Computed properties of HfZrN (P3m1)

The starting structure is a calculated one from the Alexandria database (agm001274801).

How was it computed?
r2SCAN: meta-GGA DFT (our DFT code), gave the structure
HSE06: hybrid DFT (our DFT code), at the r2SCAN geometry
PBEsol: plane-wave DFT (our DFT code), relaxed for itself
PET-OMat-S: machine-learned potential, relaxed for itself

Computing times, on virtual CPUs of a shared AMD EPYC server
Method | k-points | One run
r2SCAN (our DFT code) | 14×14×8 | 56 s on 1 CPU
r2SCAN (VASP) | 14×14×8 | not given
PBEsol (our DFT code) | 14×14×8 | 40 s on 1 CPU
OFR2 (VASP) | 14×14×8 | not given
r2SCAN+SOC (our DFT code) | 14×14×8 | 2.1 min on 1 CPU
mBEEF (VASP) | 14×14×8 | not given
HSE06 (our DFT code) | 13×13×8 | 57 s on 6 CPUs
sX-LDA (VASP) | 14×14×8 | not given
PET-OMat-S | n/a | under 1 s on 1 CPU
One run is the wall time to compute the 3-atom cell from scratch, at fixed geometry with those k-points, plus any analysis of its bands, orbitals and charges, which differs between methods. sX-LDA (VASP) takes its exact exchange from every second k-point along each axis.

The Fermi velocity is from interpolated bands, which at times puts it 10 to 20% too low. HSE06 tends to make a metal's bands too wide and its moments too large, so a GGA is often nearer to measurement. The density of states is a broadened average over interpolated bands, and can be 20% or more from the value at the Fermi level itself.

Where are the atoms?
The crystal is trigonal, P3m1 (No. 156), with a = 3.256 Å, c = 5.214 Å. Its sites are N 1b (1/3, 2/3, 0.765); Zr 1c (2/3, 1/3, 0.513); Hf 1a (0, 0, 0.002).

What is known of its stability?
At 0 K, PBEsol finds no imaginary vibration at the zone centre.

What does the calculation predict?
Property | Method and value
Formation energy (eV/atom) | r2SCAN gives −1.356, PBEsol gives −1.327, PET-OMat-S gives −1.266
Volume per atom (Å³) | r2SCAN gives 15.95, PBEsol gives 15.59, PET-OMat-S gives 15.99
Bulk modulus (GPa) | PBEsol gives 169, PET-OMat-S gives 152
Density of states at E_F (states/eV per atom) | r2SCAN gives 0.79, HSE06 gives 0.59, PBEsol gives 0.93
Shear modulus (GPa) | PBEsol gives 64, PET-OMat-S gives 76
Debye temperature from elasticity (K) | PBEsol gives 336, PET-OMat-S gives 367
Highest phonon at Γ (cm⁻¹) | PBEsol gives 514, PET-OMat-S gives 478
Mean Fermi velocity (10⁵ m/s) | r2SCAN gives 3.0, HSE06 gives 3.8, PBEsol gives 2.7

It has no band gap in r2SCAN, and the states at the Fermi level are mainly Zr d and Hf d. It has none in HSE06 or sX-LDA either.